Relaxed structures: WSnTe4

Films of WSnTe4 with (110) faces were cut to different thicknesses. Each has the bulk's composition, and bare surfaces. Indices refer to the conventional cell of the ordered crystal (Imma). The in-plane lattice was held at the bulk's, and all atoms relaxed.

WSnTe4 (Imma), relaxed in PBEsol (VASP):
{"group": "Imma", "cell": {"a": 7.239, "b": 8.716, "c": 11.798}, "sites": [["Sn", "4b", 0, 0, 0.5], ["Te", "8h", 0, 0.0146, 0.2495], ["Te", "8i", 0.2194, 0.25, 0.0221], ["W", "4c", 0.25, 0.25, 0.25]]}

The (110) surface of WSnTe4 (Imma), 5.6 Å film, relaxed in r2SCAN (VASP):
12
Lattice="8.32 -0.0197 0 -0.3579 8.3123 0 0 0 16.1251" pbc="T T F"
Te 3.709 3.317 6.337
Te 7.353 3.554 6.295
Te 7.054 8.153 6.411
Sn 1.753 1.317 6.969
Te 3.633 7.857 7.095
W 5.582 1.75 7.268
W 7.335 3.576 8.857
Te 1.154 5.276 9.03
Sn 7.613 7.419 9.156
Te 0.997 1.845 9.715
Te 5.605 1.733 9.83
Te 5.693 5.384 9.788

The (110) surface of WSnTe4 (Imma), 5.6 Å film, relaxed in PBEsol (VASP):
12
Lattice="8.1786 0.0014 0 -0.331 8.1719 0 0 0 16.1251" pbc="T T F"
Te 7.296 3.455 6.265
Te 3.649 3.325 6.421
Te 6.908 7.973 6.414
Sn 1.658 1.328 6.946
Te 3.576 7.704 7.157
W 5.494 1.723 7.298
W 7.231 3.533 8.827
Te 1.177 5.206 8.969
Sn 7.47 7.381 9.179
Te 1.044 1.866 9.711
Te 5.556 5.311 9.704
Te 5.574 1.662 9.86

The (110) surface of WSnTe4 (Imma), 8.4 Å film, relaxed in r2SCAN (VASP):
18
Lattice="8.32 -0.0197 0 -0.3579 8.3123 0 0 0 18.9093" pbc="T T F"
Te 7.007 8.079 6.403
Te 3.763 3.279 6.514
Te 7.466 3.398 6.74
Te 3.599 7.857 6.653
Sn 1.661 1.243 6.841
W 5.579 1.602 7.299
Te 1.028 5.34 9.036
Te 5.35 5.249 9.272
W 7.411 3.376 9.455
Sn 7.232 7.532 9.455
Te 1.151 1.522 9.637
Te 5.473 1.432 9.874
W 0.922 5.169 11.61
Sn 4.84 5.528 12.068
Te 7.355 3.353 12.169
Te 2.544 7.227 12.256
Te 2.738 3.492 12.395
Te 7.457 6.985 12.506

The (110) surface of WSnTe4 (Imma), 8.4 Å film, relaxed in PBEsol (VASP):
18
Lattice="8.1786 0.0014 0 -0.331 8.1719 0 0 0 18.9093" pbc="T T F"
Te 6.902 7.915 6.426
Te 3.696 3.25 6.629
Te 7.409 3.337 6.75
Te 3.605 7.679 6.816
Sn 1.626 1.189 6.927
W 5.524 1.598 7.393
Te 1.057 5.235 8.957
Te 5.243 5.181 9.187
W 7.293 3.338 9.455
Sn 7.128 7.424 9.455
Te 1.165 1.493 9.723
Te 5.351 1.439 9.953
W 0.884 5.076 11.516
Sn 4.782 5.484 11.982
Te 2.471 7.167 12.094
Te 7.178 3.339 12.159
Te 2.711 3.424 12.28
Te 7.354 6.932 12.484

The (110) surface of WSnTe4 (Imma), 11.1 Å film, relaxed in r2SCAN (VASP):
24
Lattice="8.32 -0.0197 0 -0.3579 8.3123 0 0 0 21.6935" pbc="T T F"
Te 3.983 0.345 5.894
Te 7.574 0.009 6.115
Sn 1.61 1.769 6.755
Te 7.625 3.664 6.878
W 5.755 1.796 7.165
Te 4.057 3.829 7.162
Sn 7.398 7.464 8.952
Te 1.155 5.297 9.349
Te 5.422 5.125 9.515
Te 1.22 1.455 9.566
Te 5.665 1.275 9.658
W 7.59 3.423 9.722
W 0.676 4.907 11.971
Te 2.744 6.918 12.035
Te 2.741 3.039 12.128
Te 7.207 6.984 12.179
Te 7.22 2.929 12.344
Sn 4.95 4.915 12.742
Te 0.485 0.108 14.531
W 2.227 6.807 14.528
Te 0.437 4.862 14.816
Sn 2.444 2.637 14.939
Te 4.087 5.061 15.579
Te 3.963 0.324 15.8

The (110) surface of WSnTe4 (Imma), 11.1 Å film, relaxed in PBEsol (VASP):
24
Lattice="8.1786 0.0014 0 -0.331 8.1719 0 0 0 21.6935" pbc="T T F"
Te 3.938 0.292 6.005
Te 7.437 0.052 6.136
Sn 1.616 1.724 6.865
Te 7.498 3.64 6.956
W 5.663 1.78 7.294
Te 3.938 3.783 7.251
Sn 7.237 7.311 8.918
Te 1.159 5.172 9.325
Te 5.292 5.057 9.59
Te 1.191 1.372 9.667
W 7.439 3.34 9.738
Te 5.525 1.264 9.782
Te 2.716 6.856 11.912
Te 2.763 3.009 12.027
W 0.721 4.859 11.956
Te 7.096 6.935 12.104
Te 7.144 2.888 12.368
Sn 4.922 4.901 12.775
Te 0.466 0.167 14.443
W 2.207 6.697 14.4
Te 0.423 4.787 14.738
Sn 2.429 2.57 14.829
Te 4.006 4.995 15.558
Te 3.954 0.309 15.688
